Relaxed structures: CuPN2

In CuPN2, one Cu atom in 8 was replaced by V, Ru or W. All runs used one cell of 32 atoms, in which the atoms and the lattice relaxed.

CuPN2 (I-42d), relaxed in r2SCAN+D3(BJ):
{"group": "I-42d", "cell": {"a": 4.439, "c": 7.67}, "sites": [["Cu", "4a", 0, 0, 0], ["N", "8d", 0.1671, 0.75, 0.625], ["P", "4b", 0, 0, 0.5]]}

V substituting for Cu in CuPN2 (I-42d), 1 in 8, spin-polarized, relaxed in r2SCAN:
{"group": "I-4", "cell": {"a": 6.355, "c": 15.334}, "sites": [["Cu", "2a", 0, 0, 0], ["Cu", "2b", 0, 0, 0.5], ["Cu", "2c", 0, 0.5, 0.25], ["Cu", "8g", 0.2478, 0.7495, 0.6254], ["N", "8g", 0.0416, 0.2085, 0.1869], ["N", "8g", 0.0422, 0.7076, 0.4376], ["N", "8g", 0.0433, 0.7074, 0.938], ["N", "8g", 0.0445, 0.2035, 0.6877], ["P", "4e", 0, 0, 0.2487], ["P", "4f", 0, 0.5, 0.0003], ["P", "8g", 0.2495, 0.2502, 0.1248], ["V", "2d", 0, 0.5, 0.75]]}

V substituting for Cu in CuPN2 (I-42d), 1 in 8, spin-polarized, relaxed in PBEsol:
{"group": "I-4", "cell": {"a": 6.285, "c": 15.485}, "sites": [["Cu", "2a", 0, 0, 0], ["Cu", "2b", 0, 0, 0.5], ["Cu", "2c", 0, 0.5, 0.25], ["Cu", "8g", 0.2461, 0.7489, 0.6261], ["N", "8g", 0.0375, 0.2124, 0.1867], ["N", "8g", 0.0386, 0.7112, 0.4375], ["N", "8g", 0.0396, 0.7109, 0.9381], ["N", "8g", 0.041, 0.2074, 0.688], ["P", "4e", 0, 0, 0.2483], ["P", "4f", 0, 0.5, 0.0005], ["P", "8g", 0.2493, 0.2498, 0.1248], ["V", "2d", 0, 0.5, 0.75]]}

V substituting for Cu in CuPN2 (I-42d), 1 in 8, spin-polarized, relaxed in r2SCAN+D3(BJ):
{"group": "I-4", "cell": {"a": 6.324, "c": 15.289}, "sites": [["Cu", "2a", 0, 0, 0], ["Cu", "2b", 0, 0, 0.5], ["Cu", "2c", 0, 0.5, 0.25], ["Cu", "8g", 0.2476, 0.7494, 0.6255], ["N", "8g", 0.0409, 0.2092, 0.1869], ["N", "8g", 0.0416, 0.7082, 0.4376], ["N", "8g", 0.0427, 0.708, 0.9381], ["N", "8g", 0.0439, 0.2039, 0.6877], ["P", "4e", 0, 0, 0.2487], ["P", "4f", 0, 0.5, 0.0003], ["P", "8g", 0.2494, 0.2502, 0.1248], ["V", "2d", 0, 0.5, 0.75]]}

Ru substituting for Cu in CuPN2 (I-42d), 1 in 8, spin-polarized, relaxed in r2SCAN:
{"group": "I-4", "cell": {"a": 6.351, "c": 15.418}, "sites": [["Cu", "2a", 0, 0, 0], ["Cu", "2b", 0, 0, 0.5], ["Cu", "2c", 0, 0.5, 0.25], ["Cu", "8g", 0.2473, 0.2507, 0.8729], ["N", "8g", 0.0421, 0.7062, 0.4381], ["N", "8g", 0.0424, 0.2075, 0.1878], ["N", "8g", 0.0435, 0.7088, 0.9385], ["N", "8g", 0.0437, 0.1995, 0.6839], ["P", "4e", 0, 0, 0.2504], ["P", "4f", 0, 0.5, 0.5002], ["P", "8g", 0.2484, 0.2503, 0.124], ["Ru", "2d", 0, 0.5, 0.75]]}

Ru substituting for Cu in CuPN2 (I-42d), 1 in 8, spin-polarized, relaxed in PBEsol (doubtful):
{"group": "I-4", "cell": {"a": 6.284, "c": 15.494}, "sites": [["Cu", "2a", 0, 0, 0], ["Cu", "2b", 0, 0, 0.5], ["Cu", "2c", 0, 0.5, 0.25], ["Cu", "8g", 0.2428, 0.747, 0.6277], ["N", "8g", 0.0376, 0.2124, 0.1863], ["N", "8g", 0.0386, 0.7115, 0.437], ["N", "8g", 0.04, 0.7114, 0.9393], ["N", "8g", 0.0411, 0.2058, 0.6884], ["P", "4e", 0, 0, 0.2475], ["P", "4f", 0, 0.5, 0.0011], ["P", "8g", 0.2483, 0.75, 0.8753], ["Ru", "2d", 0, 0.5, 0.75]]}

Ru substituting for Cu in CuPN2 (I-42d), 1 in 8, spin-polarized, relaxed in r2SCAN+D3(BJ):
{"group": "I-4", "cell": {"a": 6.321, "c": 15.373}, "sites": [["Cu", "2a", 0, 0, 0], ["Cu", "2b", 0, 0, 0.5], ["Cu", "2c", 0, 0.5, 0.25], ["Cu", "8g", 0.2474, 0.2506, 0.873], ["N", "8g", 0.0414, 0.7067, 0.4381], ["N", "8g", 0.0418, 0.2082, 0.1878], ["N", "8g", 0.0428, 0.7094, 0.9385], ["N", "8g", 0.0431, 0.1999, 0.6837], ["P", "4e", 0, 0, 0.2504], ["P", "4f", 0, 0.5, 0.5003], ["P", "8g", 0.2483, 0.2503, 0.124], ["Ru", "2d", 0, 0.5, 0.75]]}

W substituting for Cu in CuPN2 (I-42d), 1 in 8, spin-polarized, relaxed in r2SCAN:
{"group": "I-4", "cell": {"a": 6.332, "c": 15.512}, "sites": [["Cu", "2a", 0, 0, 0], ["Cu", "2b", 0, 0, 0.5], ["Cu", "2c", 0, 0.5, 0.25], ["Cu", "8g", 0.2453, 0.7495, 0.6269], ["N", "8g", 0.0408, 0.2088, 0.1861], ["N", "8g", 0.0421, 0.2051, 0.6885], ["N", "8g", 0.0428, 0.7086, 0.9417], ["N", "8g", 0.0434, 0.7094, 0.436], ["P", "4e", 0, 0, 0.2469], ["P", "4f", 0, 0.5, 0.0031], ["P", "8g", 0.2429, 0.7473, 0.8751], ["W", "2d", 0, 0.5, 0.75]]}

W substituting for Cu in CuPN2 (I-42d), 1 in 8, spin-polarized, relaxed in PBEsol (doubtful):
{"group": "I-4", "cell": {"a": 6.3, "c": 15.536}, "sites": [["Cu", "2a", 0, 0, 0], ["Cu", "2b", 0, 0, 0.5], ["Cu", "2c", 0, 0.5, 0.25], ["Cu", "8g", 0.2424, 0.7477, 0.6269], ["N", "8g", 0.0355, 0.2134, 0.1862], ["N", "8g", 0.0397, 0.7116, 0.4367], ["N", "8g", 0.0399, 0.7112, 0.9401], ["N", "8g", 0.042, 0.2043, 0.6881], ["P", "4e", 0, 0, 0.2467], ["P", "4f", 0, 0.5, 0.002], ["P", "8g", 0.246, 0.7508, 0.8748], ["W", "2d", 0, 0.5, 0.75]]}

W substituting for Cu in CuPN2 (I-42d), 1 in 8, spin-polarized, relaxed in r2SCAN+D3(BJ):
{"group": "I-4", "cell": {"a": 6.304, "c": 15.463}, "sites": [["Cu", "2a", 0, 0, 0], ["Cu", "2b", 0, 0, 0.5], ["Cu", "2c", 0, 0.5, 0.25], ["Cu", "8g", 0.2454, 0.7493, 0.6269], ["N", "8g", 0.0402, 0.2095, 0.1861], ["N", "8g", 0.0415, 0.205, 0.6882], ["N", "8g", 0.0422, 0.7091, 0.9417], ["N", "8g", 0.0429, 0.71, 0.436], ["P", "4e", 0, 0, 0.2469], ["P", "4f", 0, 0.5, 0.0031], ["P", "8g", 0.243, 0.7472, 0.8751], ["W", "2d", 0, 0.5, 0.75]]}
